CaLaRu2Sn2 (P4mm)

The starting structure is a calculated one from the Open Quantum Materials Database.

The geometry is from r2SCAN (our DFT code, 500 eV cutoff) under symmetry constraints. Values from the hybrid HSE06 (our DFT code), PBEsol (our DFT code) and the machine-learned potential MACE-MPA-0 follow a separate relaxation.

Computing times, on virtual CPUs of a shared AMD EPYC server
Method | k-points | One run
r2SCAN (our DFT code) | 8×8×5 | 56 s on 1 CPU
r2SCAN (VASP) | 8×8×5 | not given
PBEsol (our DFT code) | 8×8×5 | 27 s on 1 CPU
r2SCAN+SOC (our DFT code) | 8×8×5 | 98 s on 1 CPU
mBEEF (VASP) | 8×8×5 | not given
HSE06 (our DFT code) | 7×7×4 | 51 s on 4 CPUs
HSE12s (our DFT code) | 7×7×4 | 52 s on 4 CPUs
MACE-MPA-0 | n/a | under 1 s on 1 CPU
PBEsol+DMFT (w2dynamics) | 8×8×6 | not given
One run is the wall time to compute the 6-atom cell from scratch, at fixed geometry with those k-points, plus any analysis of its bands, orbitals and charges, which differs between methods. DMFT's k-points and times are for primitive cells, which can have fewer atoms, and one run covers its bands and all the iterations of its loop.

HSE06 tends to make a metal's bands too wide and its moments too large, so a GGA is often nearer to measurement. The density of states is a broadened average over interpolated bands, and can be 20% or more from the value at the Fermi level itself.

The crystal is tetragonal (P4mm). Its primitive cell in JSON:
{"lattice_angstrom": [[-4.5918, 0.0, 0.0], [0.0, -4.5918, 0.0], [0.0, 0.0, 6.9776]], "species": ["Ca", "Ru", "Ru", "Sn", "Sn", "La"], "fractional": [[0.0, 0.0, 0.9967], [0.5, 0.0, 0.7015], [0.0, 0.5, 0.7015], [0.0, 0.0, 0.5027], [0.5, 0.5, 0.9014], [0.5, 0.5, 0.4056]]}

At 0 K, r2SCAN finds no imaginary vibration at the zone centre.

Property | r2SCAN | HSE06 | PBEsol | MACE-MPA-0
Formation energy (eV/atom) | −0.535 | −0.585 | −0.470 | −0.460
Volume per atom (Å³) | 24.52 | 24.36 | 23.75 | 24.98
Bulk modulus (GPa) | n/a | 71 | 71 | 59
Density of states at E_F (states/eV per atom) | 0.57 | 0.44 | 0.66 | n/a
Shear modulus (GPa) | n/a | 38 | 33 | 29
Debye temperature from elasticity (K) | n/a | 265 | 247 | 234
Highest phonon at Γ (cm⁻¹) | 216 | 224 | 220 | 185

It has no band gap in r2SCAN. It has none in HSE06 or HSE12s either. Dynamical mean-field theory (PBEsol+DMFT in w2dynamics; U = 4.7 eV and J = 0.62 eV on Ru d; no 4f states) describes the paramagnet at 600 K. Such results depend on U and J. The paramagnet is a Fermi liquid. It has a mass enhancement of 1.1 and no large unscreened d moment.